Relaxed structures: HfTiO

In HfTiO, a fraction x of the Ti atoms was replaced by Zr. Every composition used one cell of 12 atoms with 4 of these sites, and the atoms and the lattice relaxed.

HfTiO (P2/m), relaxed in r2SCAN (VASP):
{"group": "P2/m", "cell": {"a": 5.012, "b": 3.093, "c": 5.315, "beta": 90.6}, "sites": [["Hf", "2m", 0.2727, 0, 0.6762], ["O", "1a", 0, 0, 0], ["O", "1f", 0, 0.5, 0.5], ["Ti", "2n", 0.2637, 0.5, 0.1657]]}

HfTiO (P2/m), relaxed in PBEsol (VASP):
{"group": "P2/m", "cell": {"a": 4.921, "b": 3.098, "c": 5.303, "beta": 91.3}, "sites": [["Hf", "2m", 0.2715, 0, 0.6805], ["O", "1a", 0, 0, 0], ["O", "1f", 0, 0.5, 0.5], ["Ti", "2n", 0.2509, 0.5, 0.1694]]}

Hf4ZrTi3O4 (Cm), relaxed in PBEsol (VASP):
{"group": "Cm", "cell": {"a": 9.921, "b": 6.259, "c": 7.294, "beta": 132.32}, "sites": [["Hf", "4b", 0.0482, 0.2514, 0.3265], ["Hf", "4b", 0.4565, 0.2514, 0.6742], ["O", "2a", 0.4896, 0.5, 0.4834], ["O", "2a", 0.4984, 0, 0.4978], ["O", "4b", 0.2516, 0.2609, 0.0084], ["Ti", "2a", 0.2042, 0, 0.166], ["Ti", "2a", 0.2051, 0.5, 0.1665], ["Ti", "2a", 0.2956, 0.5, 0.8332], ["Zr", "2a", 0.2945, 0, 0.835]]}

Hf2ZrTiO2 (C2/m), relaxed in PBEsol (VASP):
{"group": "C2/m", "cell": {"a": 10.014, "b": 6.33, "c": 7.41, "beta": 132.31}, "sites": [["Hf", "8j", 0.0459, 0.2506, 0.3302], ["O", "2c", 0, 0, 0.5], ["O", "2d", 0, 0.5, 0.5], ["O", "4e", 0.25, 0.25, 0], ["Ti", "4i", 0.2013, 0, 0.1655], ["Zr", "4i", 0.2045, 0.5, 0.1648]]}

Hf4Zr3TiO4 (Cm), relaxed in PBEsol (VASP):
{"group": "Cm", "cell": {"a": 10.08, "b": 6.389, "c": 7.488, "beta": 132.26}, "sites": [["Hf", "4b", 0.2106, 0.2523, 0.6672], ["Hf", "4b", 0.2848, 0.251, 0.3328], ["O", "2a", 0.493, 0, 0.4825], ["O", "2a", 0.4994, 0.5, 0.4973], ["O", "4b", 0.2581, 0.2391, 0.0103], ["Ti", "2a", 0.464, 0, 0.1665], ["Zr", "2a", 0.0378, 0.5, 0.836], ["Zr", "2a", 0.0384, 0, 0.8338], ["Zr", "2a", 0.4603, 0.5, 0.1632]]}

HfZrO (P2/m), relaxed in r2SCAN (VASP):
{"group": "P2/m", "cell": {"a": 5.173, "b": 3.233, "c": 5.601, "beta": 90.05}, "sites": [["Hf", "2m", 0.2616, 0, 0.3335], ["O", "1a", 0, 0, 0], ["O", "1f", 0, 0.5, 0.5], ["Zr", "2n", 0.2651, 0.5, 0.8327]]}

HfZrO (P2/m), relaxed in PBEsol (VASP):
{"group": "P2/m", "cell": {"a": 5.078, "b": 3.233, "c": 5.601, "beta": 90.05}, "sites": [["Hf", "2m", 0.2564, 0, 0.3336], ["O", "1a", 0, 0, 0], ["O", "1f", 0, 0.5, 0.5], ["Zr", "2n", 0.2591, 0.5, 0.8335]]}
